Crystal record: LaAl2ScO6 (P3m1)

LaAl2ScO6 was built from LaY2ScO6 (P3m1; itself made from La2O3 by substitution) by replacing Y by Al.

We optimised the atoms and lattice with plane-wave PBE in VASP, keeping the symmetry. We then ran G0W0@PBEsol (VASP) on the result. For comparison we relaxed it with the machine-learned potential MACE-MPA-0.

Computing times, on virtual CPUs of a shared server
Method | k-points | One run
PBE (VASP) | 8×8×2 | 2 min on 1 CPU
LAK (VASP) | 8×8×2 | 6.4 min on 1 CPU
HSEsol (VASP) | 5×5×1 | 14 min on 1 CPU
G0W0@PBEsol (VASP) | 4×4×1 | 8.2 min on 8 CPUs
MACE-MPA-0 | n/a | under 1 s on 1 CPU
One run is the wall time to compute the 10-atom cell from scratch, at fixed geometry with those k-points, plus any analysis of its bands, orbitals and charges, which differs between methods.

A machine-learned potential finds that this structure, once disturbed, distorts and gains at least 328 meV per atom. The G0W0@PBEsol k-mesh misses a band edge, which was reached by a step of 0.12 eV along the PBE bands.

Trigonal, P3m1 (No. 156), with a = 3.389 Å, c = 11.610 Å
O 1b (1/3, 2/3, 0.1861), 1a (0, 0, 0.3249), 1c (2/3, 1/3, 0.0317), 1b (1/3, 2/3, 0.6444), 1a (0, 0, 0.8024), 1c (2/3, 1/3, 0.4707)
Sc 1a (0, 0, 0.6070)
Al 1b (1/3, 2/3, 0.3718), 1a (0, 0, 0.1625)
La 1b (1/3, 2/3, 0.8985)

La has 6 O at 2.25 to 2.49 Å; Sc has 7 O at 2.00 to 2.52 Å; Al has 7 O at 1.89 to 2.48 Å.

At 0 K, MACE-MPA-0 finds it unstable, with imaginary vibration at the zone centre (down to 107i cm⁻¹).

Property | Method and value
Band gap (eV) | PBE gives 2.89, G0W0@PBEsol gives 4.32
Formation energy (eV/atom) | PBE gives −2.765, MACE-MPA-0 gives −2.916
Volume per atom (Å³) | PBE gives 11.55, MACE-MPA-0 gives 11.31
Harmonic-mean electron mass (m_e) | PBE gives 0.432
Harmonic-mean hole mass (m_e) | PBE gives 1.35

In PBE the gap is indirect; the valence edge is mainly O p; the conduction edge is mainly Al s and O s.